Crystal record: CaMgAl2 (Fm-3m)

CaMgAl2 was built from CaMgIn2 (Fm-3m) by replacing In by Al.

The geometry is from r2SCAN (VASP, 450 eV cutoff) under symmetry constraints. Values from PBEsol (VASP), the machine-learned potential SevenNet-l3i5 and MS0 (VASP) follow a separate relaxation.

Computing times, on virtual CPUs of a shared Intel Xeon server
Method | k-points | One run
r2SCAN (VASP) | 7×7×7 | not given
r2SCAN (GPAW) | 7×7×7 | 46 s on 2 CPUs
PBEsol (VASP) | 7×7×7 | not given
MS2 (GPAW) | 7×7×7 | 48 s on 2 CPUs
MS0 (VASP) | 7×7×7 | not given
HSE06 (VASP) | 3×3×3 | not given
SevenNet-l3i5 | n/a | under 1 s on 1 CPU
One run is the wall time to compute the 4-atom cell from scratch, at fixed geometry with those k-points, plus any analysis of its bands, orbitals and charges, which differs between methods. Semilocal runs correct the energies, forces and stresses of HSE06 (VASP) for a coarse k-mesh, and a single run's time leaves them out.

A machine-learned potential finds that this structure, once disturbed, distorts and gains at least 26 meV per atom. MS0 is the first meta-GGA “made simple”.

The crystal is cubic, Fm-3m (No. 225), with a = 7.019 Å. Its sites are Mg 4b (0, 0, 1/2); Ca 4a (0, 0, 0); Al 8c (1/4, 1/4, 1/4).

At 0 K, PBEsol finds no imaginary vibration at the zone centre.

Property | r2SCAN | PBEsol | SevenNet-l3i5 | MS0
Formation energy (eV/atom) | −0.079 | −0.098 | −0.079 | −0.044
Volume per atom (Å³) | 21.61 | 21.24 | 21.54 | 22.12
Bulk modulus (GPa) | n/a | 44 | 45 | n/a
Shear modulus (GPa) | n/a | 20 | 19 | n/a
Debye temperature from elasticity (K) | n/a | 357 | 346 | n/a
Highest TO phonon at Γ (cm⁻¹) | n/a | 268 | 272 | n/a

It has no band gap in r2SCAN. It has none in HSE06 either. The hybrid LC-ωPBE in the program VASP has no result, as it ends with partly filled bands, in which exact exchange at long range can trap a run.